Fe3Mn2Ni5 (P3m1)

This crystal was derived from Fe3Co2Ni5 (P3m1; itself made from Ni by substitution) by replacing Co by Mn.

PBEsol: plane-wave DFT (VASP), gave the structure
MACE-MPA-0: machine-learned potential, relaxed for itself
r2SCAN: meta-GGA DFT (VASP), at the PBEsol geometry

Computing times, on virtual CPUs of a shared Intel Xeon server
Method | k-points | One run
PBEsol (VASP) | 15×15×2 | 4.8 min on 8 CPUs
r2SCAN (VASP) | 15×15×2 | 8.7 min on 12 CPUs
MACE-MPA-0 | n/a | under 1 s on 1 CPU
One run is the wall time to compute the 10-atom cell from scratch, at fixed geometry with those k-points, plus any analysis of its bands, orbitals and charges, which differs between methods.

The formation energy's elemental references include antiferromagnetic fcc Mn. The density of states is a broadened average over interpolated bands, and can be 20% or more from the value at the Fermi level itself. The spins were started parallel, and another order may lie lower.

Property | Method and value
Formation energy (eV/atom) | MACE-MPA-0 gives 0.022
Spin moment per atom (μB) | r2SCAN gives 1.77
Volume per atom (Å³) | MACE-MPA-0 gives 11.14
Bulk modulus (GPa) | MACE-MPA-0 gives 173
Density of states at E_F (states/eV per atom) | r2SCAN gives 0.81

At 0 K, MACE-MPA-0 finds no imaginary vibration at the zone centre.

The crystal is trigonal (P3m1). Its primitive cell in JSON:
{"lattice_angstrom": [[2.4515, 0.0, 0.0], [-1.2257, 2.123, 0.0], [0.0, 0.0, 19.8869]], "species": ["Fe", "Fe", "Fe", "Mn", "Mn", "Ni", "Ni", "Ni", "Ni", "Ni"], "fractional": [[0.6667, 0.3333, 0.4529], [0.6667, 0.3333, 0.6453], [0.6667, 0.3333, 0.8488], [0.0, 0.0, 0.1516], [0.0, 0.0, 0.5494], [0.6667, 0.3333, 0.0529], [0.6667, 0.3333, 0.25], [0.0, 0.0, 0.3527], [0.0, 0.0, 0.7464], [0.0, 0.0, 0.9499]]}